Tetragonal Tl5AuBi6 from first principles

This crystal was modelled from Tl5InBi6 (I4/mmm; itself made from TlBi by substitution) by replacing In by Au.

Method
VASP relaxed the cell in PBEsol, with PBE PAW potentials (Au, Tl_d, Bi_d), a 450 eV cutoff, Gaussian smearing of 0.1 eV.

Computing times, on virtual CPUs of a shared server
Method | k-points | One run
PBEsol (VASP) | 5×5×5 | 3.4 min on 2 CPUs
One run is the wall time to compute the 12-atom cell from scratch, at fixed geometry with those k-points, plus any analysis of its bands, orbitals and charges, which differs between methods.

A machine-learned potential finds that this structure, once disturbed, distorts and gains at least 125 meV per atom. The density of states is a broadened average over interpolated bands, and can be 20% or more from the value at the Fermi level itself.

Structure
data_Tl5AuBi6
_symmetry_space_group_name_H-M 'I4/mmm'
_symmetry_Int_Tables_number 139
_cell_length_a 5.817
_cell_length_b 5.817
_cell_length_c 20.212
_cell_angle_alpha 90
_cell_angle_beta 90
_cell_angle_gamma 90
loop_
_atom_site_label
_atom_site_fract_x
_atom_site_fract_y
_atom_site_fract_z
Au1 0 0 0
Tl1 0 0 0.1601
Tl2 0 0 0.3313
Tl3 0 0 0.5
Bi1 0 0.5 0.0784
Bi2 0 0.5 0.25

Properties
Property | PBEsol
Formation energy (eV/atom) | 0.091
Volume per atom (Å³) | 28.50
Density of states within 0.4 eV of E_F (states/eV per atom) | 0.60

It has no band gap in PBEsol. The machine-learned potential PET-OMAD-S has no result, as its cell changes shape by over a third as it relaxes.

Stability
In PBEsol it is unstable against its elements.